Relaxed structures: Ag2Al2S2TeSe

The Al and Ag atoms of Ag2Al2S2TeSe were arranged in different patterns on the sites that they share. All patterns used one cell of 16 atoms with 8 of these sites, and the atoms and the lattice relaxed.

Ag2Al2S2TeSe (P1), P1 order with 67% unlike pairs, relaxed in HSE06 (VASP):
16
Lattice="0.1771 -4.1776 5.3991 0.2662 4.2902 5.4793 -8.4606 -0.0888 0.022" pbc="T T T"
S -4.135 -0.906 1.358
Ag -2 -1.136 2.771
Al -5.912 -1.043 2.766
Se -5.803 -3.058 4.054
S -6.137 0.789 4.098
Se -1.528 1.221 4.083
Al -3.8 -3.296 5.36
Ag -8.187 -3.012 5.356
Al -7.985 0.893 5.411
Ag -3.913 1.266 5.385
Te -3.635 -1.131 6.781
S -8.144 -0.894 6.808
Te -7.821 3.059 6.832
Ag -6.009 -1.124 8.221
Al -1.46 -0.942 8.194
S -1.685 0.889 9.526

Ag2Al2S2TeSe (P1), P1 order with 67% unlike pairs, relaxed in PBEsol (VASP):
16
Lattice="0.1669 -4.1059 5.4339 0.2377 4.2027 5.5043 -8.2938 -0.0709 0.0454" pbc="T T T"
S -4.012 -0.909 1.391
Ag -1.958 -1.157 2.806
Al -5.797 -1.025 2.796
Se -5.745 -3.047 4.089
S -5.991 0.808 4.146
Se -1.563 1.143 4.102
Al -3.734 -3.234 5.406
Ag -8.04 -2.894 5.401
Ag -3.858 1.295 5.414
Al -7.845 0.885 5.464
Te -3.616 -1.058 6.814
S -7.957 -0.896 6.883
Te -7.728 3.061 6.872
Al -1.448 -0.941 8.242
Ag -5.903 -1.144 8.298
S -1.642 0.892 9.593

Ag2Al2S2TeSe (P1), P1 order with 67% unlike pairs, relaxed in r2SCAN (VASP):
16
Lattice="0.1668 -4.1623 5.3839 0.2664 4.2842 5.4709 -8.4295 -0.0994 0.0285" pbc="T T T"
S -4.105 -0.911 1.369
Al -5.892 -1.055 2.76
Ag -1.978 -1.149 2.784
Se -5.801 -3.068 4.05
S -6.116 0.774 4.094
Se -1.536 1.205 4.079
Ag -8.186 -2.974 5.334
Al -3.795 -3.291 5.352
Al -7.96 0.883 5.409
Ag -3.921 1.299 5.364
Te -3.633 -1.11 6.752
S -8.103 -0.9 6.811
Te -7.798 3.064 6.809
Ag -5.976 -1.138 8.225
Al -1.461 -0.944 8.173
S -1.684 0.885 9.507

Ag2Al2S2TeSe (P1), P1 order with 58% unlike pairs, relaxed in HSE06 (VASP):
16
Lattice="0.1951 -4.0537 5.8373 0.1499 4.1656 5.9276 -8.1009 0.0436 0.0856" pbc="T T T"
S -3.979 -0.841 1.531
Al -5.711 -0.868 2.994
Ag -1.893 -1.101 3.07
S -5.878 0.899 4.367
Se -1.567 1.096 4.437
Se -5.732 -2.888 4.476
S -1.721 -3.105 4.729
Al -7.715 0.808 5.667
Ag -3.766 1.293 5.845
Al -7.819 -2.833 5.87
Al -3.586 -2.986 6.111
S -7.668 -0.954 7.073
Te -7.654 3.047 7.311
Te -3.621 -0.888 7.467
Ag -5.903 -0.969 8.939
Ag -1.275 -0.78 8.873

Ag2Al2S2TeSe (P1), P1 order with 58% unlike pairs, relaxed in PBEsol (VASP):
16
Lattice="0.1663 -4.036 5.7896 0.1466 4.1032 5.848 -7.9868 0.0182 0.1033" pbc="T T T"
S -3.895 -0.892 1.506
Al -5.619 -0.882 2.978
Ag -1.911 -1.087 3.073
S -5.786 0.899 4.348
Se -5.658 -2.933 4.42
Se -1.649 1.098 4.397
S -1.733 -3.087 4.606
Al -7.65 0.792 5.62
Al -7.74 -2.855 5.807
Ag -3.791 1.197 5.849
Al -3.574 -3.001 6.036
S -7.545 -0.979 7.019
Te -7.604 2.986 7.268
Te -3.528 -0.931 7.461
Ag -5.848 -1.04 8.843
Ag -1.131 -0.816 8.797

Ag2Al2S2TeSe (P1), P1 order with 58% unlike pairs, relaxed in r2SCAN (VASP):
16
Lattice="0.1863 -4.0382 5.8387 0.146 4.1477 5.9276 -8.0542 0.0388 0.093" pbc="T T T"
S -3.957 -0.848 1.529
Al -5.675 -0.873 3.003
Ag -1.913 -1.114 3.086
S -5.841 0.896 4.371
Se -1.581 1.104 4.421
Se -5.696 -2.894 4.482
S -1.727 -3.098 4.726
Al -7.683 0.811 5.665
Al -7.782 -2.842 5.873
Ag -3.758 1.28 5.858
Al -3.581 -2.971 6.118
S -7.618 -0.957 7.059
Te -7.635 3.019 7.333
Te -3.589 -0.881 7.503
Ag -5.906 -0.97 8.946
Ag -1.195 -0.746 8.872

Ag2Al2S2TeSe (P1), P1 order with 50% unlike pairs, relaxed in HSE06 (VASP):
16
Lattice="0.1128 -4.0573 5.7102 0.1317 4.274 5.8745 -8.0814 -0.0211 0.1627" pbc="T T T"
S -3.847 -0.865 1.566
Al -5.727 -0.879 3.046
Al -1.89 -0.871 3.042
Se -1.939 1.099 4.159
Se -5.728 -3.027 4.43
S -1.751 -2.88 4.42
S -6.064 0.754 4.375
Ag -0.041 0.591 5.748
Ag -4.067 1.484 5.672
Al -3.692 -2.878 5.949
Al -7.818 -2.834 5.913
Te -3.549 -0.74 7.214
S -7.455 -1.284 7.328
Te -7.791 3.063 7.333
Ag -1.242 -0.631 8.669
Ag -5.465 -1.16 9.016

Ag2Al2S2TeSe (P1), P1 order with 50% unlike pairs, relaxed in PBEsol (VASP):
16
Lattice="0.1094 -4.0328 5.6147 0.1338 4.1377 5.6973 -8.0643 -0.0274 0.16" pbc="T T T"
S -3.852 -0.885 1.551
Al -5.743 -0.889 3.007
Al -1.881 -0.855 3.016
Se -1.971 1.192 4.06
S -1.765 -2.895 4.325
S -6.183 0.736 4.361
Ag -4.135 1.446 5.496
Ag -0.228 0.376 5.645
Al -3.71 -2.91 5.83
Al -7.806 -2.841 5.786
Te -3.455 -0.712 7.024
Te -7.795 2.887 7.108
S -7.286 -1.305 7.215
Ag -1.123 -0.621 8.402
Ag -5.274 -1.357 8.805
Se -5.595 1.064 10.007

Ag2Al2S2TeSe (P1), P1 order with 50% unlike pairs, relaxed in r2SCAN (VASP):
16
Lattice="0.1158 -4.0512 5.6759 0.1403 4.2547 5.83 -8.0475 -0.0266 0.153" pbc="T T T"
S -3.83 -0.844 1.548
Al -5.717 -0.887 3.012
Al -1.877 -0.843 3.015
Se -1.916 1.152 4.108
Se -5.699 -3.048 4.368
S -1.749 -2.86 4.38
S -6.089 0.701 4.394
Ag -4.064 1.534 5.602
Al -7.773 -2.846 5.848
Ag -0.149 0.477 5.778
Al -3.68 -2.862 5.897
Te -3.52 -0.702 7.151
Te -7.756 3.011 7.239
S -7.347 -1.345 7.309
Ag -1.181 -0.551 8.563
Ag -5.345 -1.254 9.01
